Relaxed structures: Ga3AlN2P2

The amount of S in Ga3AlN2P2 was varied, by putting it in place of one N atom (next to 1 Al and 3 Ga) in cells of 32 and 16 atoms. In each cell the atoms and the lattice relaxed.

Ga3AlN2P2 (P3m1), relaxed in optB88-vdW (SIESTA):
{"group": "P3m1", "cell": {"a": 3.55, "c": 11.724}, "sites": [["Al", "1a", 0, 0, 0.2484], ["Ga", "1a", 0, 0, 0.7486], ["Ga", "1c", "2/3", "1/3", 0.0378], ["Ga", "1c", "2/3", "1/3", 0.461], ["N", "1a", 0, 0, 0.0856], ["N", "1c", "2/3", "1/3", 0.2898], ["P", "1a", 0, 0, 0.5462], ["P", "1c", "2/3", "1/3", 0.8326]]}

S substituting for N (next to 1 Al and 3 Ga) in Ga3AlN2P2 (P3m1), 12.5% S, relaxed in PBEsol (VASP):
{"group": "P3m1", "cell": {"a": 7.1, "c": 11.577}, "sites": [["Al", "1c", "2/3", "1/3", 0.2733], ["Al", "3d", 0.1681, 0.3361, 0.2508], ["Ga", "1a", 0, 0, 0.0418], ["Ga", "1a", 0, 0, 0.4581], ["Ga", "1c", "2/3", "1/3", 0.752], ["Ga", "3d", 0.0029, 0.5015, 0.4653], ["Ga", "3d", 0.051, 0.5255, 0.0278], ["Ga", "3d", 0.1639, 0.3278, 0.7463], ["N", "1a", 0, 0, 0.2879], ["N", "3d", 0.0013, 0.5007, 0.2951], ["N", "3d", 0.1694, 0.3388, 0.086], ["P", "1a", 0, 0, 0.8344], ["P", "1c", "2/3", "1/3", 0.5462], ["P", "3d", 0.0052, 0.5026, 0.8267], ["P", "3d", 0.1647, 0.3294, 0.5455], ["S", "1c", "2/3", "1/3", 0.0757]]}

S substituting for N (next to 1 Al and 3 Ga) in Ga3AlN2P2 (P3m1), 12.5% S, relaxed in optB88-vdW (SIESTA):
{"group": "P3m1", "cell": {"a": 7.236, "c": 11.796}, "sites": [["Al", "1c", "2/3", "1/3", 0.2724], ["Al", "3d", 0.1681, 0.3362, 0.2503], ["Ga", "1a", 0, 0, 0.0405], ["Ga", "1a", 0, 0, 0.459], ["Ga", "1c", "2/3", "1/3", 0.7529], ["Ga", "3d", 0.0022, 0.5011, 0.4661], ["Ga", "3d", 0.0494, 0.5247, 0.028], ["Ga", "3d", 0.1641, 0.3281, 0.7461], ["N", "1a", 0, 0, 0.288], ["N", "3d", 0.0002, 0.5001, 0.2955], ["N", "3d", 0.1712, 0.3424, 0.0865], ["P", "1a", 0, 0, 0.8324], ["P", "1c", "2/3", "1/3", 0.547], ["P", "3d", 0.0054, 0.5027, 0.8264], ["P", "3d", 0.165, 0.33, 0.5449], ["S", "1c", "2/3", "1/3", 0.0765]]}

S substituting for N (next to 1 Al and 3 Ga) in Ga3AlN2P2 (P3m1), 25% S, relaxed in PBEsol (VASP):
16
Lattice="1.7791 -3.0815 0 -3.5582 0 0 0 0 -23.8504" pbc="T T T"
Ga 0 -2.054 -23.798
P 0 -2.054 -21.49
Ga 0 0 -20.515
P 0 0 -18.176
Ga 0 -2.054 -17.217
N 0 -2.054 -15.252
Al 0 0 -14.798
N 0 0 -12.918
Ga 0 -2.054 -12.411
P 0 -2.054 -10.035
Ga 0 0 -9.12
P 0 0 -6.763
Ga 0 -2.054 -5.825
N 0 -2.054 -3.828
Al 0 0 -3.504
S 0 0 -1.117

S substituting for N (next to 1 Al and 3 Ga) in Ga3AlN2P2 (P3m1), 25% S, relaxed in r2SCAN (VASP):
16
Lattice="1.7826 -3.0875 0 -3.5651 0 0 0 0 -23.9179" pbc="T T T"
Ga 0 -2.058 -23.866
P 0 -2.058 -21.536
Ga 0 0 -20.568
P 0 0 -18.222
Ga 0 -2.058 -17.269
N 0 -2.058 -15.299
Al 0 0 -14.833
N 0 0 -12.962
Ga 0 -2.058 -12.444
P 0 -2.058 -10.063
Ga 0 0 -9.151
P 0 0 -6.784
Ga 0 -2.058 -5.85
N 0 -2.058 -3.847
Al 0 0 -3.498
S 0 0 -1.131

S substituting for N (next to 1 Al and 3 Ga) in Ga3AlN2P2 (P3m1), 25% S, relaxed in optB88-vdW (SIESTA):
16
Lattice="1.8115 -3.1376 0 -3.6229 0 0 0 0 -24.5612" pbc="T T T"
Ga 0 -2.092 -24.545
P 0 -2.092 -21.987
Ga 0 0 -21.022
P 0 0 -18.625
Ga 0 -2.092 -17.67
N 0 -2.092 -15.656
Al 0 0 -15.198
N 0 0 -13.293
Ga 0 -2.092 -12.768
P 0 -2.092 -10.35
Ga 0 0 -9.427
P 0 0 -7.023
Ga 0 -2.092 -6.078
N 0 -2.092 -4.042
Al 0 0 -3.658
S 0 0 -1.287
